Relaxed structures: Ba2As

In Ba2As, one As atom in 8 was replaced by Si, Ge or Sn. All runs used one cell of 24 atoms, in which the atoms and the lattice relaxed.

Ba2As (Pnma), relaxed in r2SCAN:
{"group": "Pnma", "cell": {"a": 8.174, "b": 5.018, "c": 10.818}, "sites": [["As", "4c", 0.221, 0.25, 0.8748], ["Ba", "4c", 0.0525, 0.25, 0.1639], ["Ba", "4c", 0.1173, 0.25, 0.5806]]}

Ba2As (Pnma), relaxed in PBEsol:
{"group": "Pnma", "cell": {"a": 8.15, "b": 4.87, "c": 10.511}, "sites": [["As", "4c", 0.2273, 0.25, 0.8753], ["Ba", "4c", 0.0518, 0.25, 0.1651], ["Ba", "4c", 0.1197, 0.25, 0.5793]]}

Ba2As (Pnma), relaxed in HISS:
{"group": "Pnma", "cell": {"a": 8.173, "b": 5.028, "c": 10.807}, "sites": [["As", "4c", 0.2217, 0.25, 0.8753], ["Ba", "4c", 0.0503, 0.25, 0.1634], ["Ba", "4c", 0.1176, 0.25, 0.5812]]}

Ba2As (Pnma), relaxed in HSE06:
{"group": "Pnma", "cell": {"a": 8.192, "b": 5.035, "c": 10.817}, "sites": [["As", "4c", 0.2222, 0.25, 0.8758], ["Ba", "4c", 0.0493, 0.25, 0.163], ["Ba", "4c", 0.1175, 0.25, 0.5819]]}

Si substituting for As in Ba2As (Pnma), 1 in 8, relaxed in r2SCAN:
24
Lattice="-8.2203 5.0603 0.0655 8.2203 5.0603 -0.0655 0.0838 -5.0603 -10.7415" pbc="T T T"
Ba 5.194 1.265 -9.926
Ba -3.107 1.265 -9.7
As 1.936 1.265 -9.462
As -6.363 1.265 -9.402
Ba -0.342 -1.226 -9.027
Ba -0.342 3.756 -9.027
Ba 3.767 3.741 -7.107
Ba -4.454 3.849 -7.041
As 6.04 1.265 -6.731
Si -2.169 1.265 -6.539
Ba 1.088 1.265 -6.296
Ba 1.11 6.325 -6.308
Ba -0.969 -1.338 -4.599
Ba -0.969 3.868 -4.599
As -5.951 3.822 -3.959
As 2.27 3.769 -4.024
Ba -3.754 1.265 -3.545
Ba 4.542 1.265 -3.543
Ba 0.417 1.265 -1.812
Ba 0.412 6.325 -1.778
As -1.829 3.781 -1.377
As 6.391 3.809 -1.442
Ba 3.154 3.769 -0.86
Ba -5.066 3.822 -0.794

Si substituting for As in Ba2As (Pnma), 1 in 8, relaxed in PBEsol:
24
Lattice="-8.19 4.9029 0.0298 8.19 4.9029 -0.0298 0.0392 -4.9029 -10.4431" pbc="T T T"
Ba 5.139 1.226 -9.637
Ba -3.1 1.226 -9.498
As -6.31 1.226 -9.161
As 1.932 1.226 -9.205
Ba -0.372 -1.198 -8.752
Ba -0.372 3.65 -8.752
Ba 3.736 3.625 -6.909
Ba -4.454 3.729 -6.879
As 6.044 1.226 -6.536
Si -2.167 1.226 -6.422
Ba 1.047 1.226 -6.106
Ba 1.096 6.129 -6.092
Ba -0.995 -1.277 -4.428
Ba -0.995 3.728 -4.428
As -5.986 3.691 -3.887
As 2.204 3.663 -3.917
Ba -3.717 1.226 -3.471
Ba 4.499 1.226 -3.462
Ba 0.397 1.226 -1.767
Ba 0.389 6.129 -1.744
As -1.882 3.672 -1.304
As 6.308 3.682 -1.334
Ba 3.11 3.647 -0.829
Ba -5.08 3.707 -0.8

Si substituting for As in Ba2As (Pnma), 1 in 8, relaxed in HISS:
24
Lattice="-8.2061 5.0778 0.075 8.2061 5.0778 -0.075 0.096 -5.0778 -10.7426" pbc="T T T"
Ba 5.214 1.269 -9.923
Ba -3.107 1.269 -9.678
As 1.958 1.269 -9.463
As -6.362 1.269 -9.409
Ba -0.316 -1.212 -9.039
Ba -0.316 3.751 -9.039
Ba 3.784 3.746 -7.102
Ba -4.422 3.87 -7.027
As 6.034 1.269 -6.713
Si -2.148 1.269 -6.525
Ba 1.104 1.269 -6.301
Ba 1.117 6.347 -6.327
Ba -0.963 -1.342 -4.614
Ba -0.963 3.881 -4.614
As -5.939 3.837 -3.954
As 2.267 3.779 -4.029
Ba -3.766 1.269 -3.545
Ba 4.523 1.269 -3.528
Ba 0.4 1.269 -1.814
Ba 0.403 6.347 -1.768
As 6.38 3.816 -1.46
As -1.826 3.801 -1.385
Ba 3.15 3.785 -0.866
Ba -5.056 3.831 -0.791

Si substituting for As in Ba2As (Pnma), 1 in 8, relaxed in HSE06:
24
Lattice="-8.2225 5.086 0.0706 8.2225 5.086 -0.0706 0.0905 -5.086 -10.7453" pbc="T T T"
Ba 5.22 1.271 -9.924
Ba -3.117 1.271 -9.679
As 1.961 1.271 -9.468
As -6.373 1.271 -9.42
Ba -0.314 -1.217 -9.04
Ba -0.314 3.76 -9.04
Ba 3.797 3.748 -7.101
Ba -4.425 3.881 -7.03
As 6.053 1.272 -6.713
Si -2.156 1.271 -6.527
Ba 1.096 1.271 -6.306
Ba 1.12 6.357 -6.33
Ba -0.969 -1.343 -4.6
Ba -0.969 3.886 -4.6
As -5.955 3.844 -3.967
As 2.267 3.785 -4.038
Ba -3.78 1.271 -3.557
Ba 4.522 1.271 -3.539
Ba 0.393 1.271 -1.811
Ba 0.393 6.357 -1.762
As -1.836 3.807 -1.373
As 6.387 3.822 -1.444
Ba 3.153 3.79 -0.873
Ba -5.07 3.839 -0.802

Ge substituting for As in Ba2As (Pnma), 1 in 8, relaxed in r2SCAN:
24
Lattice="-8.223 5.0654 0.0689 8.223 5.0654 -0.0689 0.0884 -5.0654 -10.7474" pbc="T T T"
Ba 5.198 1.266 -9.939
Ba -3.107 1.266 -9.694
As 1.941 1.266 -9.466
As -6.364 1.266 -9.413
Ba -0.334 -1.247 -9.04
Ba -0.334 3.78 -9.04
Ba 3.77 3.713 -7.109
Ba -4.453 3.885 -7.041
As 6.066 1.266 -6.746
Ge -2.19 1.266 -6.525
Ba 1.07 1.266 -6.314
Ba 1.146 6.332 -6.304
Ba -0.964 -1.353 -4.603
Ba -0.964 3.886 -4.603
As -5.951 3.83 -3.957
As 2.272 3.768 -4.026
Ba -3.762 1.266 -3.531
Ba 4.544 1.266 -3.542
Ba 0.418 1.266 -1.826
Ba 0.407 6.332 -1.768
As -1.83 3.783 -1.38
As 6.393 3.815 -1.449
Ba 3.156 3.767 -0.861
Ba -5.067 3.831 -0.792

Ge substituting for As in Ba2As (Pnma), 1 in 8, relaxed in PBEsol:
24
Lattice="-8.1882 4.9112 0.034 8.1882 4.9112 -0.034 0.0449 -4.9112 -10.4548" pbc="T T T"
Ba 5.144 1.228 -9.658
Ba -3.099 1.228 -9.505
As -6.309 1.228 -9.177
As 1.935 1.228 -9.212
Ba -0.363 -1.217 -8.767
Ba -0.363 3.673 -8.767
Ba 3.735 3.597 -6.918
Ba -4.453 3.77 -6.884
As 6.063 1.228 -6.554
Ge -2.183 1.228 -6.413
Ba 1.039 1.228 -6.12
Ba 1.129 6.139 -6.097
Ba -0.989 -1.297 -4.43
Ba -0.989 3.752 -4.43
As -5.98 3.702 -3.888
As 2.208 3.665 -3.922
Ba -3.724 1.228 -3.458
Ba 4.499 1.228 -3.465
Ba 0.397 1.228 -1.783
Ba 0.386 6.139 -1.736
As -1.88 3.678 -1.305
As 6.308 3.689 -1.339
Ba -5.079 3.716 -0.798
Ba 3.109 3.65 -0.832

Ge substituting for As in Ba2As (Pnma), 1 in 8, relaxed in HISS:
24
Lattice="-8.2057 5.0869 0.075 8.2057 5.0869 -0.075 0.0961 -5.0869 -10.7559" pbc="T T T"
Ba 5.21 1.272 -9.944
Ba -3.114 1.272 -9.687
As 1.956 1.272 -9.47
As -6.367 1.272 -9.433
Ba -0.311 -1.237 -9.054
Ba -0.311 3.781 -9.054
Ba 3.782 3.714 -7.109
Ba -4.423 3.916 -7.034
As 6.059 1.272 -6.734
Ge -2.174 1.272 -6.522
Ba 1.084 1.272 -6.322
Ba 1.155 6.359 -6.326
Ba -0.957 -1.359 -4.616
Ba -0.957 3.902 -4.616
As 2.271 3.778 -4.032
As -5.935 3.852 -3.957
Ba -3.774 1.272 -3.536
Ba 4.521 1.272 -3.534
Ba 0.401 1.272 -1.83
Ba 0.393 6.359 -1.754
As 6.379 3.825 -1.46
As -1.827 3.806 -1.385
Ba 3.149 3.788 -0.869
Ba -5.056 3.842 -0.794

Ge substituting for As in Ba2As (Pnma), 1 in 8, relaxed in HSE06:
24
Lattice="-8.2231 5.0959 0.0708 8.2231 5.0959 -0.0708 0.0908 -5.0959 -10.7593" pbc="T T T"
Ba 5.218 1.274 -9.946
Ba -3.127 1.274 -9.687
As 1.962 1.274 -9.475
As -6.383 1.274 -9.448
Ba -0.31 -1.243 -9.055
Ba -0.31 3.791 -9.055
Ba 3.796 3.709 -7.107
Ba -4.427 3.935 -7.036
As 6.084 1.274 -6.736
Ge -2.185 1.274 -6.523
Ba 1.074 1.274 -6.329
Ba 1.166 6.37 -6.328
Ba -0.962 -1.362 -4.602
Ba -0.962 3.91 -4.602
As 2.271 3.784 -4.042
As -5.952 3.86 -3.972
Ba -3.789 1.274 -3.546
Ba 4.521 1.274 -3.545
Ba 0.393 1.274 -1.83
Ba 0.381 6.37 -1.747
As -1.837 3.812 -1.373
As 6.386 3.832 -1.444
Ba 3.152 3.793 -0.877
Ba -5.072 3.851 -0.806

Sn substituting for As in Ba2As (Pnma), 1 in 8, relaxed in r2SCAN:
24
Lattice="-8.2685 5.0969 0.0424 8.2685 5.0969 -0.0424 0.0546 -5.0969 -10.8171" pbc="T T T"
Ba 5.215 1.274 -9.987
Ba -3.236 1.274 -9.913
As -6.484 1.274 -9.551
As 1.95 1.274 -9.493
Ba -0.363 -1.237 -9.085
Ba -0.363 3.786 -9.085
Ba 3.763 3.65 -7.151
Ba -4.506 3.995 -7.109
As 6.109 1.274 -6.777
Sn -2.236 1.274 -6.639
Ba 1.182 6.371 -6.38
Ba 1.133 1.274 -6.3
Ba -0.945 -1.42 -4.575
Ba -0.945 3.969 -4.575
As 2.284 3.782 -4.036
As -5.984 3.863 -3.994
Ba 4.553 1.274 -3.574
Ba -3.821 1.274 -3.524
Ba 0.393 1.274 -1.842
Ba 0.384 6.371 -1.736
As -1.862 3.815 -1.373
As 6.406 3.83 -1.415
Ba 3.148 3.814 -0.867
Ba -5.121 3.831 -0.825

Sn substituting for As in Ba2As (Pnma), 1 in 8, relaxed in PBEsol:
24
Lattice="-8.1929 4.9696 0.0217 8.1929 4.9696 -0.0217 0.0285 -4.9696 -10.5184" pbc="T T T"
Ba -3.21 1.242 -9.668
Ba 5.168 1.242 -9.709
As -6.424 1.242 -9.351
As 1.941 1.242 -9.259
Ba -0.366 -1.256 -8.812
Ba -0.366 3.741 -8.812
Ba 3.752 -0.956 -6.936
Ba 3.752 3.441 -6.936
As 6.194 1.242 -6.61
Sn -2.283 1.242 -6.452
Ba 1.059 1.242 -6.16
Ba -6.808 1.242 -6.128
Ba -0.978 -1.394 -4.43
Ba -0.978 3.879 -4.43
As 2.21 3.703 -3.946
As -5.983 3.751 -3.924
Ba 4.454 1.242 -3.468
Ba -3.769 1.242 -3.368
Ba 0.358 1.242 -1.861
Ba 0.325 6.212 -1.691
As -1.912 3.723 -1.299
As 6.281 3.731 -1.32
Ba 3.061 3.697 -0.837
Ba -5.132 3.757 -0.815

Sn substituting for As in Ba2As (Pnma), 1 in 8, relaxed in HISS:
24
Lattice="-8.2471 5.1194 0.0324 8.2471 5.1194 -0.0324 0.0413 -5.1194 -10.8213" pbc="T T T"
Ba 5.216 1.28 -9.987
Ba -3.262 1.28 -9.903
As -6.51 1.28 -9.595
As 1.953 1.28 -9.493
Ba -0.356 -1.229 -9.089
Ba -0.356 3.789 -9.089
Ba 3.769 3.642 -7.134
Ba -4.478 4.037 -7.101
As 6.095 1.28 -6.755
Sn -2.244 1.28 -6.644
Ba 1.189 6.399 -6.399
Ba 1.121 1.28 -6.307
Ba -0.943 -1.426 -4.581
Ba -0.943 3.986 -4.581
As 2.273 3.785 -4.034
As -5.974 3.894 -4.002
Ba 4.527 1.28 -3.562
Ba -3.844 1.28 -3.546
Ba 0.367 1.28 -1.852
Ba 0.357 6.399 -1.721
As -1.864 3.842 -1.371
As 6.384 3.837 -1.404
Ba 3.133 3.837 -0.869
Ba -5.114 3.843 -0.836

Sn substituting for As in Ba2As (Pnma), 1 in 8, relaxed in HSE06:
24
Lattice="-8.2566 5.1303 0.0338 8.2566 5.1303 -0.0338 0.0432 -5.1303 -10.8277" pbc="T T T"
Ba 5.223 1.283 -9.996
Ba -3.273 1.283 -9.895
As -6.523 1.283 -9.61
As 1.96 1.283 -9.507
Ba -0.35 -1.242 -9.093
Ba -0.35 3.807 -9.093
Ba 3.788 3.622 -7.132
Ba -4.469 4.073 -7.098
As 6.136 1.283 -6.766
Sn -2.261 1.283 -6.637
Ba 1.232 6.413 -6.396
Ba 1.105 1.283 -6.332
Ba -0.945 -1.43 -4.575
Ba -0.945 3.995 -4.575
As 2.277 3.791 -4.05
As -5.98 3.905 -4.016
Ba 4.521 1.283 -3.572
Ba -3.853 1.283 -3.542
Ba 0.362 1.283 -1.857
Ba 0.34 6.413 -1.706
As -1.87 3.848 -1.362
As 6.387 3.847 -1.396
Ba 3.131 3.841 -0.88
Ba -5.126 3.855 -0.846
